Relaxed structures: Pb2HfTiO6

In Pb2HfTiO6, one Hf atom in 4 was replaced by Zr or La. All runs used one cell of 40 atoms, in which the atoms and the lattice relaxed.

Zr substituting for Hf in Pb2HfTiO6 (Pmm2), 1 in 4, relaxed in PBE (VASP):
{"group": "Fmm2", "cell": {"a": 16.016, "b": 16.204, "c": 8.641}, "sites": [["Hf", "4a", 0, 0, 0.7013], ["Hf", "8c", 0, 0.2497, 0.7003], ["O", "4a", 0, 0, 0.4726], ["O", "4a", 0, 0, 0.9688], ["O", "8b", 0.25, 0.25, 0.4887], ["O", "8c", 0, 0.125, 0.7382], ["O", "8c", 0, 0.1256, 0.2394], ["O", "8c", 0, 0.2498, 0.9713], ["O", "8d", 0.1298, 0, 0.7381], ["O", "8d", 0.1307, 0, 0.2388], ["O", "8d", 0.2499, 0, 0.4889], ["O", "16e", 0.1298, 0.25, 0.7377], ["O", "16e", 0.2499, 0.1252, 0.7358], ["Pb", "16e", 0.1284, 0.1246, 0.4187], ["Pb", "16e", 0.1294, 0.1258, 0.918], ["Ti", "8b", 0.25, 0.25, 0.1927], ["Ti", "8d", 0.2496, 0, 0.6928], ["Zr", "4a", 0, 0, 0.1979]]}

La substituting for Hf in Pb2HfTiO6 (Pmm2), 1 in 4, relaxed in PBE (VASP):
{"group": "Fmm2", "cell": {"a": 15.705, "b": 15.914, "c": 9.713}, "sites": [["Hf", "4a", 0, 0, 0.6942], ["Hf", "8c", 0, 0.2479, 0.1867], ["La", "4a", 0, 0, 0.1643], ["O", "4a", 0, 0, 0.4916], ["O", "4a", 0, 0, 0.9308], ["O", "8b", 0.25, 0.25, 0.0072], ["O", "8c", 0, 0.1274, 0.7309], ["O", "8c", 0, 0.1309, 0.2684], ["O", "8c", 0, 0.2328, 0.9894], ["O", "8d", 0.1311, 0, 0.7327], ["O", "8d", 0.1372, 0, 0.266], ["O", "8d", 0.2388, 0, 0.0088], ["O", "16e", 0.1292, 0.2498, 0.2431], ["O", "16e", 0.2499, 0.1263, 0.2402], ["Pb", "16e", 0.1269, 0.122, 0.4093], ["Pb", "16e", 0.1272, 0.1268, 0.8948], ["Ti", "8b", 0.25, 0.25, 0.1868], ["Ti", "8d", 0.2498, 0, 0.188]]}
